Relaxed structures: Y6ScInN8

Biaxial strain was applied to Y6ScInN8 in the (10-10) plane. Positive strain is tensile. The atoms and the rest of the lattice relaxed, so that the only stress is the imposed one.

Y6ScInN8 (R-3m), relaxed in PBEsol (Quantum ESPRESSO):
{"group": "R-3m", "cell": {"a": 3.395, "c": 65.742}, "sites": [["In", "3b", 0, 0, 0.5], ["N", "6c", 0, 0, 0.0619], ["N", "6c", 0, 0, 0.1868], ["N", "6c", 0, 0, 0.3142], ["N", "6c", 0, 0, 0.4381], ["Sc", "3a", 0, 0, 0], ["Y", "6c", 0, 0, 0.1263], ["Y", "6c", 0, 0, 0.25], ["Y", "6c", 0, 0, 0.3737]]}

Y6ScInN8 (R-3m), -1% biaxial strain in the (10-10) plane, relaxed in PBEsol (Quantum ESPRESSO):
{"group": "C2/m", "cell": {"a": 5.914, "b": 3.361, "c": 21.787, "beta": 95.27}, "sites": [["In", "2d", 0, 0.5, 0.5], ["N", "4i", 0.0604, 0.5, 0.6857], ["N", "4i", 0.0619, 0, 0.1856], ["N", "4i", 0.184, 0, 0.5602], ["N", "4i", 0.1843, 0.5, 0.0572], ["Sc", "2a", 0, 0, 0], ["Y", "4i", 0.1268, 0.5, 0.8789], ["Y", "4i", 0.1276, 0, 0.379], ["Y", "4i", 0.2495, 0, 0.7501]]}

Y6ScInN8 (R-3m), -2% biaxial strain in the (10-10) plane, relaxed in PBEsol (Quantum ESPRESSO):
{"group": "C2/m", "cell": {"a": 5.949, "b": 3.327, "c": 21.571, "beta": 95.4}, "sites": [["In", "2d", 0, 0.5, 0.5], ["N", "4i", 0.0592, 0.5, 0.6857], ["N", "4i", 0.0618, 0, 0.1856], ["N", "4i", 0.1817, 0, 0.5601], ["N", "4i", 0.1828, 0.5, 0.0571], ["Sc", "2a", 0, 0, 0], ["Y", "4i", 0.1275, 0.5, 0.879], ["Y", "4i", 0.1284, 0, 0.3791], ["Y", "4i", 0.2492, 0, 0.7501]]}

Y6ScInN8 (R-3m), -3% biaxial strain in the (10-10) plane, relaxed in PBEsol (Quantum ESPRESSO):
{"group": "C2/m", "cell": {"a": 5.985, "b": 3.293, "c": 21.355, "beta": 95.5}, "sites": [["In", "2d", 0, 0.5, 0.5], ["N", "4i", 0.0583, 0.5, 0.6856], ["N", "4i", 0.0614, 0, 0.1856], ["N", "4i", 0.1799, 0, 0.5601], ["N", "4i", 0.1813, 0.5, 0.057], ["Sc", "2a", 0, 0, 0], ["Y", "4i", 0.1282, 0.5, 0.8791], ["Y", "4i", 0.1289, 0, 0.3792], ["Y", "4i", 0.2492, 0, 0.7501]]}

Y6ScInN8 (R-3m), -3% biaxial strain in the (10-10) plane, other dimensions held, relaxed in PBEsol (Quantum ESPRESSO):
{"group": "C2/m", "cell": {"a": 5.88, "b": 3.293, "c": 21.347, "beta": 95.27}, "sites": [["In", "2d", 0, 0.5, 0.5], ["N", "4i", 0.0598, 0.5, 0.6857], ["N", "4i", 0.0616, 0, 0.1855], ["N", "4i", 0.1827, 0, 0.5599], ["N", "4i", 0.1831, 0.5, 0.0569], ["Sc", "2a", 0, 0, 0], ["Y", "4i", 0.1275, 0.5, 0.8791], ["Y", "4i", 0.1279, 0, 0.3791], ["Y", "4i", 0.2496, 0, 0.7501]]}
